Crystal record: ZrGa2Al3 (C2/c)

The starting structure is a calculated one from the Alexandria database (agm005890420).

r2SCAN: meta-GGA DFT (our DFT code), gave the structure
HSE06: hybrid DFT (our DFT code), at the r2SCAN geometry
PBEsol: plane-wave DFT (our DFT code), relaxed for itself
PET-MAD-S 1.6: machine-learned potential, relaxed for itself

Computing times, on virtual CPUs of a shared AMD EPYC server
Method | k-points | One run
r2SCAN (our DFT code) | 7×7×4 | 64 s on 1 CPU
r2SCAN (GPAW) | 7×7×4 | not given
PBEsol (our DFT code) | 7×7×4 | 39 s on 1 CPU
TM (VASP) | 7×7×4 | not given
r2SCAN+SOC (our DFT code) | 7×7×4 | 77 s on 2 CPUs
HSE06 (our DFT code) | 7×7×4 | 50 s on 6 CPUs
HSE12s (our DFT code) | 7×7×4 | 60 s on 6 CPUs
PET-MAD-S 1.6 | n/a | under 1 s on 1 CPU
One run is the wall time to compute the 12-atom cell from scratch, at fixed geometry with those k-points, plus any analysis of its bands, orbitals and charges, which differs between methods.

HSE06 tends to make a metal's bands too wide and its moments too large, so a GGA is often nearer to measurement. The density of states is a broadened average over interpolated bands, and can be 20% or more from the value at the Fermi level itself.

The crystal is monoclinic (C2/c). Its primitive cell in extended XYZ format, in Å:
12
Lattice="2.8014 -4.6502 -0.0001 2.8014 4.6502 -0.0001 -0.0588 0 7.8002" pbc="T T T"
Al 2.757 1.081 5.85
Al 2.787 -1.081 1.95
Al 4.17 -1.171 4.564
Al 1.374 1.171 3.236
Al 1.345 -1.171 7.136
Al 4.199 1.171 0.664
Ga 4.116 -1.158 7.158
Ga 1.428 1.158 0.642
Ga 1.398 -1.158 4.542
Ga 4.146 1.158 3.258
Zr 2.757 -3.423 5.85
Zr 2.787 3.423 1.95

At 0 K, PBEsol finds no imaginary vibration at the zone centre.

Formation energy (eV/atom): r2SCAN gives −0.290, PBEsol gives −0.310, PET-MAD-S 1.6 gives −0.321
Volume per atom (Å³): r2SCAN gives 16.94, PBEsol gives 16.81, PET-MAD-S 1.6 gives 16.99
Bulk modulus (GPa): PBEsol gives 96, PET-MAD-S 1.6 gives 91
Density of states within 0.4 eV of E_F (states/eV per atom): r2SCAN gives 0.32, HSE06 gives 0.27, PBEsol gives 0.35
Highest phonon at Γ (cm⁻¹): PBEsol gives 348, PET-MAD-S 1.6 gives 333

It has no band gap in r2SCAN. It has none in HSE06 or HSE12s either.